Relaxed structures: WMoO4

Hydrostatic pressure was applied to WMoO4. The atoms and the lattice relaxed at each pressure.

WMoO4 (Cm), at 1 GPa, relaxed in PBE+D3(BJ) (VASP):
{"group": "Cm", "cell": {"a": 9.946, "b": 2.821, "c": 4.886, "beta": 99.44}, "sites": [["Mo", "2a", 0.499, 0, 0.4979], ["O", "2a", 0.1245, 0.5, 0.8773], ["O", "2a", 0.1246, 0, 0.3725], ["O", "2a", 0.3734, 0, 0.7934], ["O", "2a", 0.3734, 0.5, 0.2888], ["W", "2a", 0.499, 0.5, 0.0014]]}

WMoO4 (Cm), at 2 GPa, relaxed in PBE+D3(BJ) (VASP):
{"group": "Cm", "cell": {"a": 9.835, "b": 2.818, "c": 4.881, "beta": 99.52}, "sites": [["Mo", "2a", 0.499, 0, 0.4979], ["O", "2a", 0.1259, 0.5, 0.8777], ["O", "2a", 0.126, 0, 0.373], ["O", "2a", 0.372, 0, 0.793], ["O", "2a", 0.372, 0.5, 0.2884], ["W", "2a", 0.499, 0.5, 0.0014]]}

WMoO4 (Cm), at 4 GPa, relaxed in PBE+D3(BJ) (VASP):
{"group": "Cm", "cell": {"a": 9.663, "b": 2.812, "c": 4.87, "beta": 99.68}, "sites": [["Mo", "2a", 0.499, 0, 0.498], ["O", "2a", 0.1281, 0.5, 0.8784], ["O", "2a", 0.1282, 0, 0.3738], ["O", "2a", 0.3698, 0, 0.7921], ["O", "2a", 0.3698, 0.5, 0.2878], ["W", "2a", 0.4989, 0.5, 0.0013]]}
